Relaxed structures: Sr2ZrSnO6

In Sr2ZrSnO6, every Sr atom was replaced by Mg or Ba. Each began in the structure of Sr2ZrSnO6, and the atoms and the lattice relaxed within its symmetry.

Mg2ZrSnO6 (I4/m), unstable to distortion according to a learned potential, relaxed in PBEsol (VASP):
{"group": "I4/m", "cell": {"a": 5.547, "c": 7.873}, "sites": [["Mg", "4d", 0, 0.5, 0.25], ["O", "4e", 0, 0, 0.2482], ["O", "8h", 0.1589, 0.6621, 0], ["Sn", "2a", 0, 0, 0], ["Zr", "2b", 0, 0, 0.5]]}

Ba2ZrSnO6 (I4/m), held on the lattice of Sr2ZrSnO6, relaxed in PBEsol (VASP):
{"group": "I4/m", "cell": {"a": 5.72, "c": 8.258}, "sites": [["Ba", "4d", 0, 0.5, 0.25], ["O", "4e", 0, 0, 0.2494], ["O", "8h", 0.2256, 0.7278, 0], ["Sn", "2a", 0, 0, 0], ["Zr", "2b", 0, 0, 0.5]]}
